Relaxed structures: Co2NiSi6

Biaxial strain was applied to Co2NiSi6 in the (0001) plane. Positive strain is tensile. Indices refer to the conventional cell of the ordered crystal (P-3m1). On the cubic axes of the simpler crystal in which Co and Ni aren't told apart, (0001) is of the type {111}. The atoms and the rest of the lattice relaxed, so that the only stress is the imposed one.

Co2NiSi6 (P-3m1), -0.5% biaxial strain in the (0001) plane, relaxed in PBEsol (VASP):
{"group": "P-3m1", "cell": {"a": 3.755, "c": 9.223}, "sites": [["Co", "2d", "1/3", "2/3", 0.1678], ["Ni", "1b", 0, 0, 0.5], ["Si", "2c", 0, 0, 0.2441], ["Si", "2d", "1/3", "2/3", 0.4133], ["Si", "2d", "1/3", "2/3", 0.918]]}

Co2NiSi6 (P-3m1), -1% biaxial strain in the (0001) plane, relaxed in PBEsol (VASP):
{"group": "P-3m1", "cell": {"a": 3.736, "c": 9.261}, "sites": [["Co", "2d", "1/3", "2/3", 0.1678], ["Ni", "1b", 0, 0, 0.5], ["Si", "2c", 0, 0, 0.2452], ["Si", "2d", "1/3", "2/3", 0.4125], ["Si", "2d", "1/3", "2/3", 0.9189]]}

Co2NiSi6 (P-3m1), -1.5% biaxial strain in the (0001) plane, relaxed in PBEsol (VASP):
{"group": "P-3m1", "cell": {"a": 3.717, "c": 9.3}, "sites": [["Co", "2d", "1/3", "2/3", 0.1678], ["Ni", "1b", 0, 0, 0.5], ["Si", "2c", 0, 0, 0.2463], ["Si", "2d", "1/3", "2/3", 0.4117], ["Si", "2d", "1/3", "2/3", 0.9198]]}

Co2NiSi6 (P-3m1), -1.5% biaxial strain in the (0001) plane, other dimensions held, relaxed in PBEsol (VASP):
{"group": "P-3m1", "cell": {"a": 3.717, "c": 9.189}, "sites": [["Co", "2d", "1/3", "2/3", 0.1678], ["Ni", "1b", 0, 0, 0.5], ["Si", "2c", 0, 0, 0.2451], ["Si", "2d", "1/3", "2/3", 0.4128], ["Si", "2d", "1/3", "2/3", 0.9186]]}
